Relaxed structures: Rb2Sb2TeSe3

In Rb2Sb2TeSe3, every Rb atom was replaced by Na, K or Cs. Each began in the structure of Rb2Sb2TeSe3, and the atoms and the lattice relaxed within its symmetry.

Rb2Sb2TeSe3 (P1), relaxed in HSE06 (VASP):
8
Lattice="7.2514 -0.0471 -0.0801 -0.7589 6.8662 0.1098 -2.591 -2.6074 6.3831" pbc="T T T"
Te 3.64 0.182 0.235
Se 3.945 3.058 2.91
Rb 0.347 3.462 3.134
Sb 3.76 0.535 3.272
Se 1.244 0.103 3.484
Se 3.778 0.772 6.188
Rb 3.91 4.247 6.315
Sb 1.275 0.341 6.364

Na2Sb2TeSe3 (P1), relaxed in PBEsol (VASP):
8
Lattice="6.1063 0.2905 -0.2596 -0.3366 5.9609 -0.2518 -2.456 -2.7562 6.2805" pbc="T T T"
Te 2.708 5.828 -0.314
Sb 3.314 2.992 -0.164
Na -0.326 5.864 -0.209
Se 3.372 2.97 2.634
Na 0.299 3.04 2.727
Sb 3.229 0.288 2.876
Se 0.659 0.083 3.166
Se 3.429 0.406 5.817

Na2Sb2TeSe3 (P1), relaxed in r2SCAN (VASP):
8
Lattice="6.239 0.2959 -0.2861 -0.3436 6.0764 -0.2574 -2.5347 -2.8144 6.3331" pbc="T T T"
Te 2.821 5.901 -0.328
Sb 3.392 3.087 -0.198
Na -0.281 5.964 -0.248
Se 3.402 2.965 2.64
Na 0.269 3.109 2.752
Sb 3.255 0.34 2.887
Se 0.704 0.102 3.149
Se 3.409 0.404 5.898

K2Sb2TeSe3 (P1), relaxed in PBEsol (VASP):
8
Lattice="6.7446 0.1042 -0.1395 -0.5689 6.3925 0.0062 -2.5144 -2.5891 6.3512" pbc="T T T"
Sb 3.592 2.886 -0.075
Te 3.37 0.062 0.155
Se 3.719 3.039 2.822
K 0.348 3.236 3.009
Sb 3.56 0.474 3.174
Se 1.016 0.076 3.395
Se 3.613 0.693 6.074
K 3.661 3.911 6.135

K2Sb2TeSe3 (P1), relaxed in r2SCAN (VASP):
8
Lattice="6.8454 0.0951 -0.1859 -0.5881 6.5682 0.0291 -2.5911 -2.6358 6.3868" pbc="T T T"
Te 3.445 0.139 0.121
Se 3.731 3.058 2.833
K 0.316 3.328 3.051
Sb 3.578 0.508 3.176
Se 1.034 0.093 3.37
Se 3.585 0.717 6.102
K 3.687 4.025 6.146
Sb 1.056 0.304 6.267

Cs2Sb2TeSe3 (P1), relaxed in PBEsol (VASP):
8
Lattice="7.4288 -0.1093 -0.2235 -0.8384 6.9475 0.3557 -2.745 -2.4061 6.3464" pbc="T T T"
Te 3.81 0.11 0.297
Se 3.92 3.166 2.821
Sb 3.774 0.639 3.292
Se 1.278 0.053 3.412
Cs 0.246 3.449 3.352
Cs 4.755 -2.282 5.908
Se 3.639 1.124 6.16
Sb 1.168 0.484 6.304

Cs2Sb2TeSe3 (P1), relaxed in r2SCAN (VASP):
8
Lattice="7.5415 -0.2452 -0.2421 -0.9767 7.0911 0.3945 -2.7563 -2.3703 6.4211" pbc="T T T"
Te 3.909 0.049 0.33
Se 3.905 3.132 2.836
Sb 3.773 0.614 3.338
Se 1.278 0.045 3.446
Cs 0.169 3.505 3.425
Cs -2.637 -2.084 6.183
Se 3.625 1.139 6.232
Sb 1.171 0.46 6.384

K2Sb2TeSe3 (P1), held on the lattice of Rb2Sb2TeSe3, relaxed in HSE06 (VASP):
8
Lattice="7.25 -0.0462 -0.0774 -0.7578 6.8701 0.1062 -2.5885 -2.6123 6.3838" pbc="T T T"
Te 3.62 0.197 0.217
Se 3.92 3.088 2.951
K 0.341 3.478 3.128
Sb 3.766 0.564 3.264
Se 1.242 0.134 3.491
Se 3.824 0.711 6.22
Sb 1.305 0.35 6.346
K 3.891 4.173 6.287

K2Sb2TeSe3 (P1), held on the lattice of Rb2Sb2TeSe3, relaxed in PBEsol (VASP):
8
Lattice="7.0785 0.0128 -0.0988 -0.6858 6.6438 0.1112 -2.5656 -2.5481 6.353" pbc="T T T"
Te 3.538 0.118 0.198
Se 3.871 3.081 2.899
K 0.359 3.382 3.107
Sb 3.688 0.528 3.242
Se 1.15 0.12 3.442
Se 3.755 0.76 6.164
Sb 1.22 0.372 6.34
K 3.822 4.109 6.266

K2Sb2TeSe3 (P1), held on the lattice of Rb2Sb2TeSe3, relaxed in r2SCAN (VASP):
8
Lattice="7.1757 -0.0349 -0.1729 -0.7404 6.8028 0.1787 -2.6495 -2.5328 6.3981" pbc="T T T"
Te 3.614 0.141 0.173
Se 3.856 3.106 2.894
Sb 3.683 0.563 3.244
K 0.293 3.475 3.176
Se 1.145 0.15 3.417
Se 3.707 0.815 6.197
Sb 1.18 0.402 6.342
K 3.805 4.246 6.31
